Relaxed structures: MgV2HfO6

One point defect at a time was put into MgV2HfO6: O vacancy (site 1 of 2); Mg vacancy; V vacancy (site 1 of 2). The perfect cell has 40 atoms. Its lattice was held, and the atoms relaxed.

MgV2HfO6 (R3), spin-polarized, relaxed in r2SCAN+D3(BJ)-ATM:
{"group": "R3", "cell": {"a": 5.147, "c": 13.898}, "sites": [["Hf", "3a", 0, 0, 0.5004], ["Mg", "3a", 0, 0, 0.9993], ["O", "9b", 0.0168, 0.7084, 0.3916], ["O", "9b", 0.0171, 0.3105, 0.8906], ["V", "3a", 0, 0, 0.2932], ["V", "3a", 0, 0, 0.7906]]}

A neutral O vacancy (site 1 of 2) in MgV2HfO6 (R3), 40-atom cell, spin-polarized, relaxed in r2SCAN:
39
Lattice="5.1576 -2.9777 4.6451 0 -5.9555 -4.6451 5.1576 2.9777 -4.6451" pbc="T T T"
Hf 7.714 -4.459 -6.974
Hf 5.167 0.044 -6.91
V 5.161 -2.963 -6.387
O 6.217 -4.396 -5.439
O 3.412 -3.172 -5.446
O 5.833 -1.423 -5.408
Mg 7.733 -1.489 -4.624
V 2.574 -4.463 -4.116
V 7.755 -4.461 -4.087
V 5.114 -0.023 -4.04
O 4.301 -4.613 -3.158
O 1.565 -5.855 -3.121
O 6.711 -5.898 -3.123
O 9.462 -4.62 -3.104
O 7.033 -2.867 -3.114
O 1.858 -2.847 -3.111
O 6.859 -0.161 -3.123
O 4.464 1.582 -3.1
Hf 5.171 -2.989 -2.346
V 5.149 -5.963 -1.752
V 2.653 -1.505 -1.758
V 7.742 -1.458 -1.734
O 5.845 -4.352 -0.859
O 6.214 -7.369 -0.806
O 3.425 -6.129 -0.833
O 3.619 -2.871 -0.814
O 0.825 -1.688 -0.804
O 6.023 -1.686 -0.827
O 3.296 0.077 -0.843
O 8.455 0.098 -0.816
O 8.768 -2.935 -0.739
Mg 7.69 -4.48 -0.011
Mg 0.021 -0.014 0.005
Mg 5.162 -0.005 -0.007
V 5.157 -2.972 0.529
O 4.113 -4.406 1.531
O 6.892 -3.178 1.534
O 4.435 -1.377 1.533
Hf 7.73 -1.502 2.313

A neutral O vacancy (site 1 of 2) in MgV2HfO6 (R3), 40-atom cell, spin-polarized, relaxed in PBEsol:
39
Lattice="5.124 -2.9583 4.6104 0 -5.9167 -4.6104 5.124 2.9583 -4.6104" pbc="T T T"
V 5.129 -2.945 -6.356
O 6.15 -4.335 -5.4
O 3.43 -3.148 -5.405
O 5.768 -1.416 -5.349
Mg 7.682 -1.474 -4.592
V 2.57 -4.432 -4.111
V 7.71 -4.432 -4.09
V 5.077 -0.05 -4.02
O 1.561 -5.808 -3.08
O 6.681 -5.824 -3.098
O 4.27 -4.608 -3.101
O 9.394 -4.609 -3.068
O 1.872 -2.863 -3.112
O 6.999 -2.877 -3.083
O 6.808 -0.202 -3.062
O 4.451 1.562 -3.073
Hf 0.024 -2.927 -2.265
Hf 5.118 -2.941 -2.339
Hf 7.678 1.473 -2.307
V 5.117 -5.919 -1.762
V 2.611 -1.454 -1.767
V 7.69 -1.485 -1.733
O 6.149 -7.291 -0.809
O 3.425 -6.103 -0.797
O 5.779 -4.317 -0.831
O 3.578 -2.827 -0.811
O 0.864 -1.7 -0.79
O 5.987 -1.678 -0.797
O 3.234 0.087 -0.795
O 8.383 0.092 -0.786
O 8.691 -2.863 -0.746
Mg 7.643 -4.449 -0.024
Mg 0.023 -0.016 0.006
Mg 5.132 0.002 -0.004
V 5.118 -2.954 0.496
O 4.115 -4.344 1.52
O 6.818 -3.165 1.52
O 4.425 -1.392 1.513
Hf 7.691 -1.487 2.28

A neutral O vacancy (site 1 of 2) in MgV2HfO6 (R3), 40-atom cell, spin-polarized, relaxed in r2SCAN+D3(BJ)-ATM:
39
Lattice="5.1469 -2.9716 4.6326 0 -5.9431 -4.6326 5.1469 2.9716 -4.6326" pbc="T T T"
Hf 5.159 0.045 -6.891
V 5.15 -2.957 -6.371
O 6.203 -4.389 -5.423
O 3.407 -3.164 -5.431
O 5.82 -1.423 -5.389
Mg 7.717 -1.485 -4.612
V 2.569 -4.455 -4.108
V 7.74 -4.45 -4.077
V 5.098 -0.029 -4.024
O 4.293 -4.603 -3.151
O 6.694 -5.886 -3.114
O 1.559 -5.84 -3.112
O 9.442 -4.61 -3.097
O 7.021 -2.861 -3.106
O 1.856 -2.842 -3.104
O 6.843 -0.165 -3.114
O 4.457 1.579 -3.091
Hf 5.156 -2.975 -2.347
Hf 7.697 1.492 -2.326
V 2.65 -1.5 -1.757
V 5.139 -5.946 -1.747
V 7.727 -1.457 -1.727
O 5.835 -4.34 -0.857
O 6.2 -7.355 -0.803
O 3.419 -6.112 -0.833
O 3.611 -2.867 -0.813
O 0.826 -1.685 -0.797
O 6.01 -1.68 -0.824
O 3.29 0.076 -0.838
O 8.439 0.098 -0.811
O 8.747 -2.93 -0.734
Mg 7.675 -4.472 -0.01
Mg 0.022 -0.015 0.005
Mg 5.152 -0.005 -0.006
V 5.147 -2.967 0.526
O 4.105 -4.396 1.527
O 6.874 -3.175 1.53
O 4.427 -1.374 1.528
Hf 7.712 -1.499 2.303

A neutral Mg vacancy in MgV2HfO6 (R3), 40-atom cell, spin-polarized, relaxed in r2SCAN:
{"group": "R3", "cell": {"a": 10.315, "c": 13.935}, "sites": [["Hf", "3a", 0, 0, 0.4961], ["Hf", "9b", 0.168, 0.8287, 0.8335], ["Mg", "9b", 0.0016, 0.5023, 0.0005], ["O", "9b", 0.002, 0.203, 0.9443], ["O", "9b", 0.0062, 0.3528, 0.1092], ["O", "9b", 0.01, 0.1534, 0.6072], ["O", "9b", 0.0106, 0.692, 0.9435], ["O", "9b", 0.0121, 0.8228, 0.4438], ["O", "9b", 0.02, 0.8537, 0.1184], ["O", "9b", 0.1749, 0.6846, 0.4456], ["O", "9b", 0.1761, 0.0234, 0.2767], ["V", "3a", 0, 0, 0.2045], ["V", "3a", 0, 0, 0.7054], ["V", "9b", 0.0085, 0.5026, 0.7056], ["V", "9b", 0.1652, 0.3401, 0.5434]]}

A neutral Mg vacancy in MgV2HfO6 (R3), 40-atom cell, spin-polarized, relaxed in PBEsol:
{"group": "R3", "cell": {"a": 10.248, "c": 13.831}, "sites": [["Hf", "3a", 0, 0, 0.496], ["Hf", "9b", 0.168, 0.8317, 0.8333], ["Mg", "9b", 0.0026, 0.5019, 0.0005], ["O", "9b", 0.0061, 0.205, 0.946], ["O", "9b", 0.0076, 0.8194, 0.4433], ["O", "9b", 0.0078, 0.692, 0.9446], ["O", "9b", 0.0098, 0.355, 0.1096], ["O", "9b", 0.0119, 0.1554, 0.6078], ["O", "9b", 0.0199, 0.8549, 0.1188], ["O", "9b", 0.1745, 0.0242, 0.2765], ["O", "9b", 0.1757, 0.1559, 0.7781], ["V", "3a", 0, 0, 0.2038], ["V", "3a", 0, 0, 0.7034], ["V", "9b", 0.0107, 0.5047, 0.7043], ["V", "9b", 0.1656, 0.3382, 0.5433]]}

A neutral Mg vacancy in MgV2HfO6 (R3), 40-atom cell, spin-polarized, relaxed in r2SCAN+D3(BJ)-ATM:
{"group": "R3", "cell": {"a": 10.294, "c": 13.898}, "sites": [["Hf", "3a", 0, 0, 0.4943], ["Hf", "9b", 0.1681, 0.8289, 0.8319], ["Mg", "9b", 0.0015, 0.5021, 0.999], ["O", "9b", 0.002, 0.2025, 0.9429], ["O", "9b", 0.0064, 0.3531, 0.1077], ["O", "9b", 0.01, 0.1535, 0.6057], ["O", "9b", 0.0104, 0.6917, 0.942], ["O", "9b", 0.012, 0.8224, 0.4423], ["O", "9b", 0.02, 0.854, 0.1169], ["O", "9b", 0.175, 0.6846, 0.444], ["O", "9b", 0.1761, 0.0233, 0.2755], ["V", "3a", 0, 0, 0.203], ["V", "3a", 0, 0, 0.7039], ["V", "9b", 0.0086, 0.5028, 0.7041], ["V", "9b", 0.1653, 0.3401, 0.5419]]}

A neutral V vacancy (site 1 of 2) in MgV2HfO6 (R3), 40-atom cell, spin-polarized, relaxed in r2SCAN:
{"group": "R3", "cell": {"a": 10.315, "c": 13.935}, "sites": [["Hf", "3a", 0, 0, 0.5127], ["Hf", "9b", 0.0005, 0.5009, 0.4978], ["Mg", "3a", 0, 0, 0.0018], ["Mg", "9b", 0.1686, 0.3408, 0.3358], ["O", "9b", 0.0036, 0.3513, 0.1067], ["O", "9b", 0.0044, 0.8271, 0.4448], ["O", "9b", 0.01, 0.6874, 0.9432], ["O", "9b", 0.0104, 0.1862, 0.9404], ["O", "9b", 0.011, 0.8544, 0.1094], ["O", "9b", 0.0209, 0.1775, 0.5991], ["O", "9b", 0.161, 0.6966, 0.449], ["O", "9b", 0.1748, 0.4856, 0.9413], ["V", "3a", 0, 0, 0.2109], ["V", "9b", 0.1676, 0.8297, 0.5423], ["V", "9b", 0.1683, 0.8312, 0.0406]]}

A neutral V vacancy (site 1 of 2) in MgV2HfO6 (R3), 40-atom cell, spin-polarized, relaxed in PBEsol:
{"group": "R3", "cell": {"a": 10.248, "c": 13.831}, "sites": [["Hf", "3a", 0, 0, 0.5142], ["Hf", "9b", 0.0024, 0.5013, 0.4973], ["Mg", "3a", 0, 0, 0.0016], ["Mg", "9b", 0.1698, 0.3417, 0.3356], ["O", "9b", 0.0047, 0.8238, 0.4451], ["O", "9b", 0.0075, 0.3518, 0.1058], ["O", "9b", 0.0086, 0.6894, 0.9444], ["O", "9b", 0.0102, 0.1882, 0.9409], ["O", "9b", 0.0146, 0.856, 0.1113], ["O", "9b", 0.0172, 0.1748, 0.5993], ["O", "9b", 0.164, 0.6946, 0.4477], ["O", "9b", 0.1762, 0.024, 0.2766], ["V", "3a", 0, 0, 0.21], ["V", "9b", 0.1656, 0.8294, 0.5413], ["V", "9b", 0.1676, 0.8302, 0.0384]]}

A neutral V vacancy (site 1 of 2) in MgV2HfO6 (R3), 40-atom cell, spin-polarized, relaxed in r2SCAN+D3(BJ)-ATM:
{"group": "R3", "cell": {"a": 10.294, "c": 13.898}, "sites": [["Hf", "3a", 0, 0, 0.5132], ["Hf", "9b", 0.0007, 0.5011, 0.4974], ["Mg", "3a", 0, 0, 0.0017], ["Mg", "9b", 0.1685, 0.3407, 0.3358], ["O", "9b", 0.004, 0.3516, 0.1069], ["O", "9b", 0.0046, 0.8271, 0.4449], ["O", "9b", 0.0099, 0.6872, 0.9431], ["O", "9b", 0.0105, 0.1862, 0.9405], ["O", "9b", 0.0112, 0.8545, 0.1093], ["O", "9b", 0.0209, 0.1775, 0.5997], ["O", "9b", 0.1619, 0.6967, 0.4488], ["O", "9b", 0.1747, 0.4857, 0.9413], ["V", "3a", 0, 0, 0.2109], ["V", "9b", 0.1676, 0.8298, 0.5423], ["V", "9b", 0.1683, 0.8311, 0.0405]]}
